Relaxed structures: Ga3Al5N7P

In Ga3Al5N7P, every P atom was replaced by As or Sb. Each began in the structure of Ga3Al5N7P, and the atoms and the lattice relaxed within its symmetry.

Ga3Al5N7P (P3m1), relaxed in r2SCAN (VASP):
{"group": "P3m1", "cell": {"a": 3.208, "c": 21.092}, "sites": [["Al", "1b", "1/3", "2/3", 0.7658], ["Al", "1c", "2/3", "1/3", 0.1218], ["Al", "1c", "2/3", "1/3", 0.3615], ["Al", "1c", "2/3", "1/3", 0.6494], ["Al", "1c", "2/3", "1/3", 0.8823], ["Ga", "1b", "1/3", "2/3", 0.0024], ["Ga", "1b", "1/3", "2/3", 0.2419], ["Ga", "1b", "1/3", "2/3", 0.4819], ["N", "1b", "1/3", "2/3", 0.0955], ["N", "1b", "1/3", "2/3", 0.3353], ["N", "1b", "1/3", "2/3", 0.8553], ["N", "1c", "2/3", "1/3", 0.2115], ["N", "1c", "2/3", "1/3", 0.4514], ["N", "1c", "2/3", "1/3", 0.739], ["N", "1c", "2/3", "1/3", 0.9718], ["P", "1b", "1/3", "2/3", 0.5933]]}

Ga3Al5N7P (P3m1), relaxed in PBEsol (Quantum ESPRESSO):
{"group": "P3m1", "cell": {"a": 3.206, "c": 21.149}, "sites": [["Al", "1b", "1/3", "2/3", 0.7662], ["Al", "1c", "2/3", "1/3", 0.1219], ["Al", "1c", "2/3", "1/3", 0.3609], ["Al", "1c", "2/3", "1/3", 0.6498], ["Al", "1c", "2/3", "1/3", 0.8828], ["Ga", "1b", "1/3", "2/3", 0.0027], ["Ga", "1b", "1/3", "2/3", 0.2418], ["Ga", "1b", "1/3", "2/3", 0.481], ["N", "1b", "1/3", "2/3", 0.0955], ["N", "1b", "1/3", "2/3", 0.3348], ["N", "1b", "1/3", "2/3", 0.8557], ["N", "1c", "2/3", "1/3", 0.2117], ["N", "1c", "2/3", "1/3", 0.4511], ["N", "1c", "2/3", "1/3", 0.7393], ["N", "1c", "2/3", "1/3", 0.9724], ["P", "1b", "1/3", "2/3", 0.5923]]}

Ga3Al5N7P (P3m1), relaxed in vdW-DF2 (VASP):
{"group": "P3m1", "cell": {"a": 3.282, "c": 21.604}, "sites": [["Al", "1b", "1/3", "2/3", 0.7652], ["Al", "1c", "2/3", "1/3", 0.122], ["Al", "1c", "2/3", "1/3", 0.3628], ["Al", "1c", "2/3", "1/3", 0.6488], ["Al", "1c", "2/3", "1/3", 0.8813], ["Ga", "1b", "1/3", "2/3", 0.0018], ["Ga", "1b", "1/3", "2/3", 0.2427], ["Ga", "1b", "1/3", "2/3", 0.4835], ["N", "1b", "1/3", "2/3", 0.0957], ["N", "1b", "1/3", "2/3", 0.3368], ["N", "1b", "1/3", "2/3", 0.8537], ["N", "1c", "2/3", "1/3", 0.2109], ["N", "1c", "2/3", "1/3", 0.452], ["N", "1c", "2/3", "1/3", 0.7377], ["N", "1c", "2/3", "1/3", 0.9699], ["P", "1b", "1/3", "2/3", 0.5953]]}

Ga3Al5N7As (P3m1), unstable to distortion according to a learned potential, relaxed in r2SCAN (VASP):
{"group": "P3m1", "cell": {"a": 3.107, "c": 23.737}, "sites": [["Al", "1b", "1/3", "2/3", 0.7998], ["Al", "1c", "2/3", "1/3", 0.121], ["Al", "1c", "2/3", "1/3", 0.3373], ["Al", "1c", "2/3", "1/3", 0.6939], ["Al", "1c", "2/3", "1/3", 0.9048], ["As", "1b", "1/3", "2/3", 0.5518], ["Ga", "1b", "1/3", "2/3", 0.0133], ["Ga", "1b", "1/3", "2/3", 0.2296], ["Ga", "1b", "1/3", "2/3", 0.4467], ["N", "1b", "1/3", "2/3", 0.0956], ["N", "1b", "1/3", "2/3", 0.312], ["N", "1b", "1/3", "2/3", 0.8791], ["N", "1c", "2/3", "1/3", 0.2002], ["N", "1c", "2/3", "1/3", 0.4166], ["N", "1c", "2/3", "1/3", 0.7743], ["N", "1c", "2/3", "1/3", 0.984]]}

Ga3Al5N7As (P3m1), unstable to distortion according to a learned potential, relaxed in PBEsol (Quantum ESPRESSO):
{"group": "P3m1", "cell": {"a": 3.112, "c": 23.13}, "sites": [["Al", "1b", "1/3", "2/3", 0.7913], ["Al", "1c", "2/3", "1/3", 0.1212], ["Al", "1c", "2/3", "1/3", 0.3431], ["Al", "1c", "2/3", "1/3", 0.6821], ["Al", "1c", "2/3", "1/3", 0.8993], ["As", "1b", "1/3", "2/3", 0.5641], ["Ga", "1b", "1/3", "2/3", 0.0108], ["Ga", "1b", "1/3", "2/3", 0.2327], ["Ga", "1b", "1/3", "2/3", 0.4555], ["N", "1b", "1/3", "2/3", 0.0953], ["N", "1b", "1/3", "2/3", 0.3172], ["N", "1b", "1/3", "2/3", 0.8731], ["N", "1c", "2/3", "1/3", 0.203], ["N", "1c", "2/3", "1/3", 0.4249], ["N", "1c", "2/3", "1/3", 0.7652], ["N", "1c", "2/3", "1/3", 0.9811]]}

Ga3Al5N7As (P3m1), unstable to distortion according to a learned potential, relaxed in vdW-DF2 (VASP):
{"group": "P3m1", "cell": {"a": 3.184, "c": 24.626}, "sites": [["Al", "1b", "1/3", "2/3", 0.8043], ["Al", "1c", "2/3", "1/3", 0.1207], ["Al", "1c", "2/3", "1/3", 0.3342], ["Al", "1c", "2/3", "1/3", 0.7001], ["Al", "1c", "2/3", "1/3", 0.9073], ["As", "1b", "1/3", "2/3", 0.5469], ["Ga", "1b", "1/3", "2/3", 0.0144], ["Ga", "1b", "1/3", "2/3", 0.2279], ["Ga", "1b", "1/3", "2/3", 0.4422], ["N", "1b", "1/3", "2/3", 0.0963], ["N", "1b", "1/3", "2/3", 0.3098], ["N", "1b", "1/3", "2/3", 0.8821], ["N", "1c", "2/3", "1/3", 0.1983], ["N", "1c", "2/3", "1/3", 0.4117], ["N", "1c", "2/3", "1/3", 0.7793], ["N", "1c", "2/3", "1/3", 0.9848]]}

Ga3Al5N7Sb (P3m1), unstable to distortion according to a learned potential, relaxed in r2SCAN (VASP):
{"group": "P3m1", "cell": {"a": 3.131, "c": 24.103}, "sites": [["Al", "1b", "1/3", "2/3", 0.8048], ["Al", "1c", "2/3", "1/3", 0.12], ["Al", "1c", "2/3", "1/3", 0.3322], ["Al", "1c", "2/3", "1/3", 0.7009], ["Al", "1c", "2/3", "1/3", 0.9079], ["Ga", "1b", "1/3", "2/3", 0.0144], ["Ga", "1b", "1/3", "2/3", 0.2266], ["Ga", "1b", "1/3", "2/3", 0.4395], ["N", "1b", "1/3", "2/3", 0.0957], ["N", "1b", "1/3", "2/3", 0.3079], ["N", "1b", "1/3", "2/3", 0.8831], ["N", "1c", "2/3", "1/3", 0.1983], ["N", "1c", "2/3", "1/3", 0.4105], ["N", "1c", "2/3", "1/3", 0.7803], ["N", "1c", "2/3", "1/3", 0.9861], ["Sb", "1b", "1/3", "2/3", 0.5516]]}

Ga3Al5N7Sb (P3m1), unstable to distortion according to a learned potential, relaxed in PBEsol (Quantum ESPRESSO):
{"group": "P3m1", "cell": {"a": 3.132, "c": 23.703}, "sites": [["Al", "1b", "1/3", "2/3", 0.7994], ["Al", "1c", "2/3", "1/3", 0.1202], ["Al", "1c", "2/3", "1/3", 0.336], ["Al", "1c", "2/3", "1/3", 0.6933], ["Al", "1c", "2/3", "1/3", 0.9044], ["Ga", "1b", "1/3", "2/3", 0.0128], ["Ga", "1b", "1/3", "2/3", 0.2286], ["Ga", "1b", "1/3", "2/3", 0.4453], ["N", "1b", "1/3", "2/3", 0.0954], ["N", "1b", "1/3", "2/3", 0.3112], ["N", "1b", "1/3", "2/3", 0.8793], ["N", "1c", "2/3", "1/3", 0.2001], ["N", "1c", "2/3", "1/3", 0.4159], ["N", "1c", "2/3", "1/3", 0.7744], ["N", "1c", "2/3", "1/3", 0.9843], ["Sb", "1b", "1/3", "2/3", 0.5595]]}

Ga3Al5N7Sb (P3m1), unstable to distortion according to a learned potential, relaxed in vdW-DF2 (VASP):
{"group": "P3m1", "cell": {"a": 3.208, "c": 24.969}, "sites": [["Al", "1b", "1/3", "2/3", 0.8087], ["Al", "1c", "2/3", "1/3", 0.1198], ["Al", "1c", "2/3", "1/3", 0.3298], ["Al", "1c", "2/3", "1/3", 0.7061], ["Al", "1c", "2/3", "1/3", 0.9098], ["Ga", "1b", "1/3", "2/3", 0.0152], ["Ga", "1b", "1/3", "2/3", 0.2252], ["Ga", "1b", "1/3", "2/3", 0.4362], ["N", "1b", "1/3", "2/3", 0.0961], ["N", "1b", "1/3", "2/3", 0.3062], ["N", "1b", "1/3", "2/3", 0.8854], ["N", "1c", "2/3", "1/3", 0.1965], ["N", "1c", "2/3", "1/3", 0.4064], ["N", "1c", "2/3", "1/3", 0.7844], ["N", "1c", "2/3", "1/3", 0.9864], ["Sb", "1b", "1/3", "2/3", 0.5478]]}
